Relaxed structures: Co2FeAl

In Co2FeAl, one Fe atom in 8 was replaced by Cr, Mn or Ga. All runs used one cell of 32 atoms, in which the atoms and the lattice relaxed.

Cr substituting for Fe in Co2FeAl (Fm-3m), 1 in 8, spin-polarized, relaxed in PBEsol (VASP):
{"group": "Fm-3m", "cell": {"a": 11.254}, "sites": [["Al", "8c", 0.25, 0.25, 0.25], ["Al", "24e", 0, 0, 0.2508], ["Co", "32f", 0.1248, 0.1248, 0.1248], ["Co", "32f", 0.1254, 0.1254, 0.3746], ["Cr", "4b", 0, 0, 0.5], ["Fe", "4a", 0, 0, 0], ["Fe", "24d", 0, 0.25, 0.25]]}

Mn substituting for Fe in Co2FeAl (Fm-3m), 1 in 8, spin-polarized, relaxed in PBEsol (VASP):
{"group": "Fm-3m", "cell": {"a": 11.252}, "sites": [["Al", "8c", 0.25, 0.25, 0.25], ["Al", "24e", 0, 0, 0.251], ["Co", "32f", 0.1248, 0.1248, 0.1248], ["Co", "32f", 0.126, 0.126, 0.374], ["Fe", "4a", 0, 0, 0], ["Fe", "24d", 0, 0.25, 0.25], ["Mn", "4b", 0, 0, 0.5]]}

Ga substituting for Fe in Co2FeAl (Fm-3m), 1 in 8, spin-polarized, relaxed in PBEsol (VASP):
{"group": "Fm-3m", "cell": {"a": 11.26}, "sites": [["Al", "8c", 0.25, 0.25, 0.25], ["Al", "24e", 0, 0, 0.249], ["Co", "32f", 0.125, 0.125, 0.125], ["Co", "32f", 0.1262, 0.1262, 0.3738], ["Fe", "4a", 0, 0, 0], ["Fe", "24d", 0, 0.25, 0.25], ["Ga", "4b", 0, 0, 0.5]]}
